Sr2SnMg2Se5 (I4mm)

This crystal was derived from Pb2SnHg2Se5 (I4mm; itself made from Pb4SnS5 by substitution) by replacing Hg by Mg, then replacing Pb by Sr.

How was it computed?
VASP relaxed the cell in r2SCAN, with PBE PAW potentials (Mg, Se, Sr_sv, Sn_d), a 450 eV cutoff, Gaussian smearing of 0.1 eV. That geometry also served for the hybrid HSE06 (VASP). A copy was also relaxed with PBEsol (VASP).

Computing times, on virtual CPUs of a shared Intel Xeon server
Method | k-points | One run
r2SCAN (VASP) | 7×7×7 | 4.3 min on 4 CPUs
PBEsol (VASP) | 7×7×7 | 4.1 min on 1 CPU
r2SCAN-L (VASP) | 7×7×7 | 7 min on 2 CPUs
r2SCAN+rVV10 (VASP) | 7×7×7 | 15 min on 4 CPUs
Hartree-Fock (VASP) | 4×4×4 | 9.1 min on 16 CPUs
HSE06 (VASP) | 8×8×8 | 64 min on 16 CPUs
One run is the wall time to compute the 10-atom cell from scratch, at fixed geometry with those k-points, plus any analysis of its bands, orbitals and charges, which differs between methods. HSE06 (VASP) takes its exact exchange from every second k-point along each axis.

A machine-learned potential finds that this structure, once disturbed, distorts and gains at least 14 meV per atom.

Where are the atoms?
The crystal is tetragonal (I4mm). Its primitive cell in POSCAR format:
Sr2SnMg2Se5
1.0
0 -4.2324 0
-4.2324 0 0
2.1162 -2.1162 -14.9817
Se Sn Mg Sr
5 1 2 2
Direct
0.4892 0.5108 0.0216
0.7017 0.2983 0.5966
0.1097 0.8903 0.7805
0.9028 0.0972 0.1943
0.3088 0.6912 0.3823
0.9929 0.0071 0.0142
0.3987 0.6013 0.2026
0.1968 0.8032 0.6064
0.8011 0.1989 0.3977
0.5981 0.4019 0.8037

What does the calculation predict?
Property | r2SCAN | HSE06 | PBEsol
Band gap (eV) | 0.89 | 1.11 | 0.56
Formation energy (eV/atom) | −1.508 | n/a | −1.325
Volume per atom (Å³) | 26.84 | n/a | 25.91
Harmonic-mean electron mass (m_e) | 0.190 | n/a | n/a

In r2SCAN the gap is direct; the valence edge is mainly Se p and Sn s; the conduction edge is mainly Sn p. Hartree-Fock typically makes a semiconductor's gap 5.9 eV too wide. Hartree-Fock in the program VASP disagrees on the band gap, giving 5.62 eV.

What is known of its stability?
At 0 K, the machine-learned potential MACE-MPA-0 finds it unstable, with imaginary vibration at the zone centre (down to 93i cm⁻¹).